Relaxed structures: Cs2PdPt2Se4

Films of Cs2PdPt2Se4 with (110) faces were cut to different thicknesses. Each has the bulk's composition, and bare surfaces. Indices refer to the conventional cell of the ordered crystal (Fmmm). The in-plane lattice was held at the bulk's, and all atoms relaxed.

Cs2PdPt2Se4 (Fmmm), relaxed in PBEsol (GPAW):
{"group": "Fmmm", "cell": {"a": 6.676, "b": 11.071, "c": 13.903}, "sites": [["Cs", "8i", 0, 0, 0.3514], ["Pd", "4a", 0, 0, 0], ["Pt", "8e", 0.25, 0.25, 0], ["Se", "16m", 0, 0.1708, 0.1137]]}

The (110) surface of Cs2PdPt2Se4 (Fmmm), 5.7 Å film, relaxed in r2SCAN (VASP) (doubtful: the cells may differ in a second way, such as a distortion that only some of them made, so their differences needn't come from the stated change):
18
Lattice="6.5222 0 0 0 14.2989 0 0 0 17.8126" pbc="T T F"
Pt 2.404 0 5.946
Cs 5.541 3.909 6.93
Cs 5.541 10.39 6.93
Se 2.241 1.554 7.673
Se 2.241 12.744 7.673
Se 2.273 5.535 8.16
Se 2.273 8.763 8.16
Pt 0.657 0 8.797
Pd 3.899 0 8.786
Pt 0.64 7.149 9.015
Pd 3.92 7.149 9.026
Se 5.546 1.614 9.653
Se 5.546 12.685 9.653
Se 5.578 5.595 10.139
Se 5.578 8.704 10.139
Cs 2.278 3.24 10.883
Cs 2.278 11.058 10.883
Pt 5.415 7.149 11.866

The (110) surface of Cs2PdPt2Se4 (Fmmm), 5.7 Å film, relaxed in PBEsol (GPAW) (doubtful: the cells may differ in a second way, such as a distortion that only some of them made, so their differences needn't come from the stated change):
18
Lattice="6.4623 0 0 0 13.9166 0 0 0 17.8126" pbc="T T F"
Pt 2.393 0 5.979
Cs 5.488 3.754 6.94
Cs 5.488 10.162 6.94
Se 2.228 1.554 7.704
Se 2.228 12.363 7.704
Se 2.256 5.364 8.113
Se 2.256 8.552 8.113
Pt 0.658 0 8.824
Pd 3.854 0 8.813
Pt 0.627 6.958 8.989
Pd 3.893 6.958 9
Se 5.491 1.594 9.7
Se 5.491 12.323 9.7
Se 5.519 5.405 10.108
Se 5.519 8.512 10.108
Cs 2.26 3.204 10.873
Cs 2.26 10.713 10.873
Pt 5.355 6.958 11.834

The (110) surface of Cs2PdPt2Se4 (Fmmm), 8.6 Å film, relaxed in r2SCAN (VASP):
27
Lattice="6.5222 0 0 0 14.2989 0 0 0 20.6693" pbc="T T F"
Se 3.114 5.546 6.714
Se 3.114 8.753 6.714
Pd 4.86 7.149 7.31
Cs 4.772 2.376 7.383
Pt 1.415 7.149 7.394
Cs 4.772 11.923 7.383
Pt 1.555 0 7.776
Se 6.385 5.546 8.449
Se 6.385 8.753 8.449
Se 1.374 1.696 9.388
Se 1.374 12.603 9.388
Pd 3.039 0 10.335
Pt 6.3 0 10.335
Cs 3.039 5.073 10.335
Pt 6.3 7.149 10.335
Cs 3.039 9.226 10.335
Se 4.703 1.696 11.282
Se 4.703 12.603 11.282
Se 6.215 5.546 12.22
Se 6.215 8.753 12.22
Pt 4.522 0 12.893
Cs 1.305 2.376 13.286
Pt 4.662 7.149 13.275
Cs 1.305 11.923 13.286
Pd 1.217 7.149 13.359
Se 2.964 5.546 13.955
Se 2.964 8.753 13.955

The (110) surface of Cs2PdPt2Se4 (Fmmm), 8.6 Å film, relaxed in PBEsol (GPAW):
27
Lattice="6.4623 0 0 0 13.9166 0 0 0 20.6693" pbc="T T F"
Se 3.1 5.368 6.76
Se 3.1 8.548 6.76
Cs 4.709 2.247 7.419
Pt 1.405 6.958 7.44
Pd 4.835 6.958 7.356
Cs 4.709 11.669 7.419
Pt 1.523 0 7.794
Se 6.329 5.347 8.469
Se 6.329 8.569 8.469
Se 1.365 1.694 9.409
Se 1.365 12.222 9.409
Pd 3.011 0 10.335
Pt 6.242 0 10.335
Cs 3.011 4.936 10.335
Pt 6.242 6.958 10.335
Cs 3.011 8.981 10.335
Se 4.656 1.694 11.261
Se 4.656 12.222 11.261
Se 6.154 5.347 12.2
Se 6.154 8.569 12.2
Pt 4.499 0 12.875
Pt 4.616 6.958 13.229
Cs 1.313 2.247 13.25
Pd 1.187 6.958 13.313
Cs 1.313 11.669 13.25
Se 2.921 5.368 13.909
Se 2.921 8.548 13.909

The (110) surface of Cs2PdPt2Se4 (Fmmm), 11.4 Å film, relaxed in r2SCAN (VASP):
36
Lattice="6.5222 0 0 0 14.2989 0 0 0 23.5259" pbc="T T F"
Se 3.035 5.548 7.015
Se 3.035 8.751 7.015
Cs 4.852 2.471 7.231
Cs 4.852 11.828 7.231
Pt 1.693 0 7.327
Pd 4.777 7.149 7.626
Pt 1.342 7.149 7.716
Se 6.311 5.555 8.783
Se 6.311 8.744 8.783
Se 1.479 1.653 9.008
Se 1.479 12.646 9.008
Pd 3.102 0 10.015
Pt 6.389 0 9.958
Cs 2.991 5.029 10.574
Cs 2.991 9.27 10.574
Pt 6.2 7.149 10.667
Se 4.77 1.587 10.954
Se 4.77 12.712 10.954
Se 6.087 5.562 12.572
Se 6.087 8.737 12.572
Pt 4.657 0 12.859
Cs 1.345 2.12 12.952
Cs 1.345 12.179 12.952
Pd 1.233 7.149 13.511
Pt 4.469 7.149 13.568
Se 2.857 5.496 14.518
Se 2.857 8.803 14.518
Se 4.546 1.595 14.742
Se 4.546 12.704 14.742
Pt 2.994 0 15.81
Pd 6.08 0 15.9
Pt 2.643 7.149 16.199
Cs 6.006 4.679 16.294
Cs 6.006 9.62 16.294
Se 1.301 1.601 16.511
Se 1.301 12.698 16.511

The (110) surface of Cs2PdPt2Se4 (Fmmm), 11.4 Å film, relaxed in PBEsol (GPAW):
36
Lattice="6.4623 0 0 0 13.9166 0 0 0 23.5259" pbc="T T F"
Se 3.031 5.375 7.057
Se 3.031 8.542 7.057
Cs 4.795 2.341 7.27
Cs 4.795 11.575 7.27
Pt 1.675 0 7.384
Pd 4.775 6.958 7.647
Pt 1.333 6.958 7.745
Se 6.263 5.361 8.806
Se 6.263 8.555 8.806
Se 1.463 1.66 9.051
Se 1.463 12.257 9.051
Pt 6.331 0 9.985
Pd 3.058 0 10.053
Cs 2.976 4.907 10.581
Cs 2.976 9.01 10.581
Pt 6.163 6.958 10.677
Se 4.72 1.585 10.965
Se 4.72 12.331 10.965
Se 6.038 5.373 12.561
Se 6.038 8.543 12.561
Pt 4.595 0 12.849
Cs 1.32 2.052 12.945
Cs 1.32 11.865 12.945
Pd 1.237 6.958 13.473
Pt 4.427 6.958 13.541
Se 2.832 5.299 14.475
Se 2.832 8.618 14.475
Se 4.495 1.597 14.72
Se 4.495 12.32 14.72
Pt 2.963 0 15.781
Pd 5.983 0 15.878
Pt 2.62 6.958 16.142
Cs 5.963 4.617 16.256
Cs 5.963 9.299 16.256
Se 1.264 1.584 16.468
Se 1.264 12.333 16.468
